AlGaS2Br2 (Pmm2)

This crystal was derived from CrGaS2Br2 (Pmm2; itself made from CrSBr by substitution) by replacing Cr by Al.

Method
We optimised the atoms and lattice with plane-wave rVV10 in our DFT code, keeping the symmetry. We then ran the hybrid HSE06 (VASP) on the result.

Computing times, on virtual CPUs of a shared Intel Xeon (Granite Rapids) server
Method | k-points | One run
rVV10 (our DFT code) | 11×8×5 | 2.4 min on 1 CPU
HSE06 (VASP) | 6×5×3 | not given
One run is the wall time to compute the 6-atom cell from scratch, at fixed geometry with those k-points, plus any analysis of its bands, orbitals and charges, which differs between methods.

The formation energy's elemental references include the Br2 molecule and the S8 molecule. The geometry comes from the rVV10 functional, which tends to make lattice constants too large, by up to about 3%.

Structure
The crystal is orthorhombic (Pmm2). Its primitive cell in fractional coordinates:
a, b, c = 3.568, 5.033, 7.737 Å; α, β, γ = 90°, 90°, 90°
S 0.5 0.5 0.9163
S 0 0 0.0917
Al 0 0.5 0.124
Ga 0.5 0 0.8759
Br 0 0 0.634
Br 0.5 0.5 0.3581

Al has 2 Br at 2.54 and 4 S at 2.40 to 2.53 Å; Ga has 2 Br at 2.59 and 4 S at 2.44 to 2.54 Å.

Properties
Property | Method and value
Band gap (eV) | rVV10 gives 1.33, HSE06 gives 2.33
Formation energy (eV/atom) | rVV10 gives −1.021
Volume per atom (Å³) | rVV10 gives 23.15
Harmonic-mean electron mass (m_e) | rVV10 gives 0.838
Harmonic-mean hole mass (m_e) | rVV10 gives 0.65

In rVV10 the gap is indirect; the valence edge is mainly S p; the conduction edge is mainly Ga s and S p.